ZrO2I2 (P-1)

ZrO2I2 was derived from ZrS2I2 (P-1) by replacing S by O.

Method
Structure relaxed by HSE06+D3 in the program VASP. Relaxed separately: r2SCAN+D3(BJ) (VASP) and the machine-learned potential SevenNet-l3i5+D3(BJ).

Computing times, on virtual CPUs of a shared Intel Xeon server
Method | k-points | One run
HSE06+D3 (VASP) | 2×2×2 | 6.3 min on 6 CPUs
r2SCAN+D3(BJ) (VASP) | 4×4×4 | 5.7 min on 2 CPUs
TASK (VASP) | 4×4×4 | 6.5 min on 2 CPUs
PBE0 (VASP) | 3×2×2 | 4.2 min on 8 CPUs
SevenNet-l3i5+D3(BJ) | n/a | under 1 s on 1 CPU
One run is the wall time to compute the 10-atom cell from scratch, at fixed geometry with those k-points, plus any analysis of its bands, orbitals and charges, which differs between methods. Semilocal runs correct the energies, forces and stresses of HSE06+D3 (VASP) for a coarse k-mesh, and a single run's time leaves them out.

Spin-orbit coupling is left out of the properties listed below, though the crystal holds I. The formation energy's elemental references include the I2 molecule. HSE06+D3 (VASP): In tests on layered crystals, this functional mostly had a layer's own lattice within 1%, but put the layers 2 to 3% too far apart. The HSE06+D3 k-mesh is coarse, which can put its gap about 0.1 eV off.

Structure
The crystal is triclinic (P-1). Its primitive cell in extended XYZ format, in Å:
10
Lattice="3.0362 -5.9107 -0.5396 6.7752 0.2822 -0.0266 2.7682 -1.644 6.6274" pbc="T T T"
O 2.665 -1.673 5.128
O 9.915 -5.599 0.933
O 8.86 -2.479 5.881
O 3.72 -4.794 0.18
Zr 1.323 -0.756 -0.072
Zr 11.257 -6.516 6.133
I 3.728 -0.818 1.604
I 8.851 -6.455 4.457
I 7.525 -2.926 1.482
I 5.055 -4.347 4.579

Zr has 4 I at 2.93 to 2.97 and 4 O at 2.13 to 2.14 Å.

Properties
Band gap (eV): HSE06+D3 gives 3.24, r2SCAN+D3(BJ) gives 2.52
Formation energy (eV/atom): r2SCAN+D3(BJ) gives −1.642, SevenNet-l3i5+D3(BJ) gives −1.376
Volume per atom (Å³): HSE06+D3 gives 27.78, r2SCAN+D3(BJ) gives 26.92, SevenNet-l3i5+D3(BJ) gives 26.24
Bulk modulus (GPa): SevenNet-l3i5+D3(BJ) gives 21
Harmonic-mean hole mass (m_e): r2SCAN+D3(BJ) gives 0.87

In HSE06+D3 the gap is indirect; the valence edge is mainly I p.

Stability
At 0 K, SevenNet-l3i5+D3(BJ) finds no imaginary vibration in a supercell of 80 atoms.